Relaxed structures: Ti2Sn

In Ti2Sn, one Sn atom in 12 was replaced by Er or Lu. All runs used one cell of 36 atoms, in which the atoms and the lattice relaxed.

Lu substituting for Sn in Ti2Sn (P63/mmc), 1 in 12, relaxed in r2SCAN:
{"group": "P-62m", "cell": {"a": 8.213, "c": 11.301}, "sites": [["Lu", "1a", 0, 0, 0], ["Sn", "1b", 0, 0, 0.5], ["Sn", "2c", "1/3", "2/3", 0], ["Sn", "2d", "1/3", "2/3", 0.5], ["Sn", "6i", 0, 0.3299, 0.2489], ["Ti", "2e", 0, 0, 0.2573], ["Ti", "3f", 0, 0.3352, 0], ["Ti", "3g", 0, 0.3336, 0.5], ["Ti", "4h", "1/3", "2/3", 0.2512], ["Ti", "6i", 0, 0.6576, 0.127], ["Ti", "6i", 0, 0.6643, 0.3766]]}

Lu substituting for Sn in Ti2Sn (P63/mmc), 1 in 12, relaxed in PBEsol:
{"group": "P-62m", "cell": {"a": 8.147, "c": 11.185}, "sites": [["Lu", "1a", 0, 0, 0], ["Sn", "1b", 0, 0, 0.5], ["Sn", "2c", "1/3", "2/3", 0], ["Sn", "2d", "1/3", "2/3", 0.5], ["Sn", "6i", 0, 0.3301, 0.2491], ["Ti", "2e", 0, 0, 0.2566], ["Ti", "3f", 0, 0.3342, 0], ["Ti", "3g", 0, 0.3335, 0.5], ["Ti", "4h", "1/3", "2/3", 0.2511], ["Ti", "6i", 0, 0.6578, 0.1272], ["Ti", "6i", 0, 0.6647, 0.3767]]}

Lu substituting for Sn in Ti2Sn (P63/mmc), 1 in 12, relaxed in r2SCAN+SOC:
{"group": "P-62m", "cell": {"a": 8.211, "c": 11.298}, "sites": [["Lu", "1a", 0, 0, 0], ["Sn", "1b", 0, 0, 0.5], ["Sn", "2c", "1/3", "2/3", 0], ["Sn", "2d", "1/3", "2/3", 0.5], ["Sn", "6i", 0, 0.33, 0.2489], ["Ti", "2e", 0, 0, 0.257], ["Ti", "3f", 0, 0.3347, 0], ["Ti", "3g", 0, 0.3336, 0.5], ["Ti", "4h", "1/3", "2/3", 0.2512], ["Ti", "6i", 0, 0.6578, 0.127], ["Ti", "6i", 0, 0.6643, 0.3766]]}

Lu substituting for Sn in Ti2Sn (P63/mmc), 1 in 12, relaxed in HSE06:
{"group": "P-62m", "cell": {"a": 8.18, "c": 11.283}, "sites": [["Lu", "1a", 0, 0, 0], ["Sn", "1b", 0, 0, 0.5], ["Sn", "2c", "1/3", "2/3", 0], ["Sn", "2d", "1/3", "2/3", 0.5], ["Sn", "6i", 0, 0.3295, 0.2486], ["Ti", "2e", 0, 0, 0.259], ["Ti", "3f", 0, 0.3374, 0], ["Ti", "3g", 0, 0.3341, 0.5], ["Ti", "4h", "1/3", "2/3", 0.251], ["Ti", "6i", 0, 0.6567, 0.1265], ["Ti", "6i", 0, 0.6633, 0.3762]]}
